AuPS2 (Cm)

The starting structure is a calculated one from the Alexandria database (agm002124242).

VASP relaxed the cell in r2SCAN+D3(BJ), with PBE PAW potentials (P, S, Au), a 450 eV cutoff, Gaussian smearing of 0.1 eV. That geometry also served for the hybrid HSE06+D3(BJ) (VASP).

Computing times, on virtual CPUs of a shared Intel Xeon server
Method | k-points | One run
r2SCAN+D3(BJ) (VASP) | 11×11×9 | not given
r2SCAN+D3(BJ) (GPAW) | 11×11×9 | 5.2 min on 8 CPUs
rSCAN (GPAW) | 11×11×9 | 7.1 min on 4 CPUs
OFR2 (VASP) | 11×11×9 | not given
CAM-B3LYP (VASP) | 6×6×5 | not given
HSE06+D3(BJ) (VASP) | 6×6×5 | not given
One run is the wall time to compute the 4-atom cell from scratch, at fixed geometry with those k-points, plus any analysis of its bands, orbitals and charges, which differs between methods.

The formation energy's elemental references include orthorhombic P and the S8 molecule. A mobility here is the drift mobility that phonons alone allow, with no impurities, defects or alloy disorder; a Hall mobility can be 0.6 to 2 times that. It is from the Boltzmann equation at the r2SCAN+D3(BJ) geometry, with bands fitted to a separate HSE06 run and spin–orbit coupling added. The phonons and couplings are PBEsol's, as the program for them takes no meta-GGA. The phonons are adjusted to match the speeds of sound and zone-centre vibrations of r2SCAN+D3(BJ) (VASP), and PBEsol's permittivity is lowered by a rule tuned to measured ones. In tests with r2SCAN the mobility was 0.7 to 1.2 times the highest measured one for the purest crystals (Si, Ge, GaAs and InP). Across 33 crystals this ratio was typically 1.3, as it was with PBEsol, and between 0.8 and 5 in four cases out of five. A change of under about 10% can be numerical. For electrons and holes, two kinds of valley lie so close in energy that HSE06's usual error could change the mobility greatly.

Property | Method and value
Band gap (eV) | r2SCAN+D3(BJ) gives 0.65, HSE06+D3(BJ) gives 1.02
Formation energy (eV/atom) | r2SCAN+D3(BJ) gives −0.211
Volume per atom (Å³) | r2SCAN+D3(BJ) gives 21.59
Electron mobility at 300 K (mean over directions), in cm²/(V s) | r2SCAN+D3(BJ) gives 107

In r2SCAN+D3(BJ) the gap is indirect; the valence edge is mainly S p; the conduction edge is mainly S p and Au d. CAM-B3LYP typically makes a semiconductor's gap 2.5 eV too wide. The hybrid CAM-B3LYP in the program VASP disagrees on the band gap, giving 3.42 eV. Local-orbital LDA in the program SIESTA disagrees on the band gap, giving 0.19 eV.

At 0 K, r2SCAN+D3(BJ) finds no imaginary vibration at the zone centre.

data_AuPS2
_symmetry_space_group_name_H-M 'Cm'
_symmetry_Int_Tables_number 8
_cell_length_a 11.521
_cell_length_b 3.585
_cell_length_c 4.294
_cell_angle_alpha 90
_cell_angle_beta 103.18
_cell_angle_gamma 90
loop_
_atom_site_label
_atom_site_fract_x
_atom_site_fract_y
_atom_site_fract_z
P1 0.4404 0 0.2832
S1 0.2831 0 0.3706
S2 0.5785 0 0.7012
Au1 0.0009 0 0.9967